Crystal record: CaMg5Y4 (P4/mmm)

The starting structure is a calculated one from the Alexandria database (agm003640393).

Method
Structure relaxed by r2SCAN in our DFT code. Also run on that structure: the hybrid HSE06 (our DFT code). Relaxed separately: PBEsol (our DFT code) and the machine-learned potential PET-OMAD-S.

Computing times, on virtual CPUs of a shared AMD EPYC server
Method | k-points | One run
r2SCAN (our DFT code) | 9×9×2 | 48 s on 2 CPUs
r2SCAN (VASP) | 9×9×2 | not given
PBEsol (our DFT code) | 9×9×2 | 41 s on 1 CPU
r2SCAN+D3(BJ) (our DFT code) | 9×9×2 | 72 s on 1 CPU
HSE06 (our DFT code) | 9×9×2 | 76 s on 8 CPUs
PET-OMAD-S | n/a | under 1 s on 1 CPU
One run is the wall time to compute the 10-atom cell from scratch, at fixed geometry with those k-points, plus any analysis of its bands, orbitals and charges, which differs between methods.

HSE06 tends to make a metal's bands too wide and its moments too large, so a GGA is often nearer to measurement. The density of states is a broadened average over interpolated bands, and can be 20% or more from the value at the Fermi level itself.

Structure
data_CaMg5Y4
_symmetry_space_group_name_H-M 'P4/mmm'
_symmetry_Int_Tables_number 123
_cell_length_a 3.835
_cell_length_b 3.835
_cell_length_c 19.309
_cell_angle_alpha 90
_cell_angle_beta 90
_cell_angle_gamma 90
loop_
_atom_site_label
_atom_site_fract_x
_atom_site_fract_y
_atom_site_fract_z
Mg1 0.5 0.5 0.5
Mg2 0.5 0.5 0.1084
Mg3 0.5 0.5 0.3044
Ca1 0 0 0
Y1 0 0 0.2071
Y2 0 0 0.4016

Properties
Property | r2SCAN | HSE06 | PBEsol | PET-OMAD-S
Formation energy (eV/atom) | −0.121 | n/a | −0.099 | −0.095
Volume per atom (Å³) | 28.40 | n/a | 27.25 | 27.16
Bulk modulus (GPa) | n/a | n/a | 39 | 37
Density of states at E_F (states/eV per atom) | 0.98 | 0.80 | 1.09 | n/a
Shear modulus (GPa) | n/a | n/a | 21 | 20
Debye temperature from elasticity (K) | n/a | n/a | 286 | 275
Highest phonon at Γ (cm⁻¹) | n/a | n/a | 227 | 222

It has no band gap in r2SCAN, and the states at the Fermi level are mainly Y d. It has none in HSE06 either.

Stability
At 0 K, PBEsol finds no imaginary vibration at the zone centre.